Orthorhombic KFeSnO4 from first principles

The starting structure is that of CsAlSiO4 (Pnma), with Al replaced by Fe, Si replaced by Sn, and Cs replaced by K.

Method
VASP relaxed the atoms and the lattice in PBE+U, with PBE PAW potentials (O, K_sv, Fe_pv, Sn_d), a 520 eV cutoff, Gaussian smearing of 0.05 eV, U = 5.3 eV on Fe d and 3×4×2 k-points along the computed cell's own vectors. r2SCAN was run once at that geometry, with no U, from the same starting spins. The spins are collinear and spin–orbit coupling is left out, so no moment has an orbital part. An atom's moment is the part within a sphere round it, so the atoms' moments needn't add up to the cell's. In a test, such moments on V to Ni lay typically 0.2 to 0.4 μB from measured ordered moments. In a test, a search of spin orders like the one below ended with antiparallel spins for three in four known antiferromagnets, and with parallel ones for seven in eight ferromagnets.

Computing times, on virtual CPUs of a shared server
Method | k-points | Work | Runs | Total CPU time
PBE+U (VASP) | 3×4×2 | 1 cell of 28 atoms, relaxed | 9 | 6.9 h
r2SCAN (VASP) | 3×4×2 | 1 cell of 28 atoms, fixed geometry | 1 | 1.9 h
A total includes any relaxation, mostly from another method's geometry, and further runs for band edges, spin states, other properties or references, whose cells and meshes can differ.

A machine-learned potential finds that the relaxed structure, once disturbed, distorts and gains about 29 meV per atom or more. The atoms moved far, or the cell changed much in shape, as it relaxed. So its bonds may not be those of the starting structure. The PBE+U formation energy is against the pure elements, each relaxed by the same method but with no U on Fe. It includes the fitted corrections of Wang et al. (2021) that the Materials Project uses: −0.687 eV for each O and −2.256 eV for each Fe. In a test on known compounds, such values lay typically 0.05 eV per atom from measured enthalpies, and over 0.18 in one case of ten. It doesn't show whether the crystal is stable against other compounds.

Structure
The crystal is orthorhombic (Pnma). Its 28-atom cell in JSON:
{"lattice_angstrom": [[9.0828, 0.0, 0.0], [0.0, 6.0302, 0.0], [0.0, 0.0, 10.5026]], "species": ["O", "O", "O", "O", "O", "O", "O", "O", "O", "O", "O", "O", "O", "O", "O", "O", "K", "K", "K", "K", "Fe", "Fe", "Fe", "Fe", "Sn", "Sn", "Sn", "Sn"], "fractional": [[0.1704, 0.75, 0.2995], [0.7973, 0.4968, 0.4544], [0.7973, 0.0032, 0.4544], [0.2973, 0.0032, 0.0456], [0.6704, 0.75, 0.2005], [0.8296, 0.25, 0.7005], [0.2027, 0.5032, 0.5456], [0.3296, 0.25, 0.7995], [0.2027, 0.9968, 0.5456], [0.7027, 0.9968, 0.9544], [0.5191, 0.25, 0.5491], [0.2973, 0.4968, 0.0456], [0.7027, 0.5032, 0.9544], [0.4809, 0.75, 0.4509], [0.0191, 0.25, 0.9509], [0.9809, 0.75, 0.0491], [0.4655, 0.75, 0.8653], [0.5345, 0.25, 0.1347], [0.0345, 0.25, 0.3653], [0.9655, 0.75, 0.6347], [0.2791, 0.75, 0.4524], [0.7791, 0.75, 0.0476], [0.7209, 0.25, 0.5476], [0.2209, 0.25, 0.9524], [0.8174, 0.25, 0.8869], [0.3174, 0.25, 0.6131], [0.6826, 0.75, 0.3869], [0.1826, 0.75, 0.1131]]}

Spin moments in μB, in the same order of atoms:
PBE+U: 0.10 0.12 0.12 −0.12 −0.10 0.10 0.12 −0.10 0.12 −0.12 0.14 −0.12 −0.12 0.14 −0.14 −0.14 0.00 0.00 0.00 0.00 4.22 −4.22 4.22 −4.22 −0.03 0.03 0.03 −0.03
r2SCAN: 0.13 0.16 0.16 −0.16 −0.13 0.13 0.16 −0.13 0.16 −0.16 0.18 −0.16 −0.16 0.18 −0.18 −0.18 0.00 0.00 0.00 0.00 4.01 −4.01 4.01 −4.01 −0.03 0.03 0.03 −0.03

Results
Property | Method and value
Net spin moment of the 28-atom cell | PBE+U gives 0.00 μB, r2SCAN gives 0.00 μB
Formation energy | PBE+U gives −1.818 eV/atom
Volume | PBE+U gives 20.54 Å³ per atom

In PBE+U the state given has antiparallel spins that cancel, and a gap at the computed k-points. Its spins started with sizes of 5 μB on Fe. The crystal was first relaxed from a start with parallel spins, and two other patterns of signs were then tried at that geometry. The lower lay 11 meV per atom of Fe below the first state, so it was relaxed in its turn and is the one given. The first had parallel spins, with a net moment of 20.00 μB for this cell. An order that wasn't tried may lie lower. The relaxation kept the symmetry of the atoms and their starting spins. Any distortions of under 0.02 Å were then averaged out.